Monoclinic Ti4RhAu7 from first principles

Ti4RhAu7 was built from TiRh2 (Cmmm) by replacing 87.5% of the Rh by Au in an ordered pattern.

We optimised the atoms and lattice with plane-wave r2SCAN, keeping the symmetry. For comparison we relaxed it with the hybrid HISS and PBEsol.

Computing times, on virtual CPUs of a shared AMD EPYC server
Method | k-points | One run
r2SCAN | 6×6×5 | 2.1 min on 2 CPUs
PBEsol | 6×6×5 | 76 s on 2 CPUs
HISS | 6×6×5 | 2 min on 16 CPUs
One run is the wall time to compute the 12-atom cell from scratch, at fixed geometry with those k-points, plus any analysis of its bands, orbitals and charges, which differs between methods.

r2SCAN tends to overstate a metal's moments. HISS tends to make a metal's bands too wide and its moments too large, so a GGA is often nearer to measurement. HISS is a doubly range-separated hybrid on PBE, with exact exchange only at middle range. Bulk Ti4RhAu7 was computed with parallel spins. At its relaxed geometry under PBEsol, one antiparallel start ends within 15 meV per magnetic atom, so the true order is left open. That test may not hold for r2SCAN, which finds much larger moments.

Property | r2SCAN | HISS | PBEsol
Formation energy (eV/atom) | −0.334 | n/a | −0.313
Spin moment per atom (μB) | 0.41 | 0.47 | 0.28
Volume per atom (Å³) | 16.73 | 17.04 | 16.29
Bulk modulus (GPa) | n/a | n/a | 170

It has no band gap in r2SCAN, and the states at the Fermi level are mainly Ti d. It has none in HISS either.

At 0 K, r2SCAN finds no imaginary vibration at the zone centre, though PBEsol finds a vibration that is very soft or unstable. Its r2SCAN energy of mixing from TiRh2 and TiAu2 in the Cmmm structure is +20 meV/atom.

data_Ti4RhAu7
_symmetry_space_group_name_H-M 'C2/m'
_symmetry_Int_Tables_number 12
_cell_length_a 8.283
_cell_length_b 7.934
_cell_length_c 6.436
_cell_angle_alpha 90
_cell_angle_beta 108.34
_cell_angle_gamma 90
loop_
_atom_site_label
_atom_site_fract_x
_atom_site_fract_y
_atom_site_fract_z
Ti1 0.1849 0 0.6728
Ti2 0.3467 0 0.3287
Au1 0 0 0
Rh1 0 0.5 0
Au2 0.25 0.25 0
Au3 0.085 0.2437 0.3397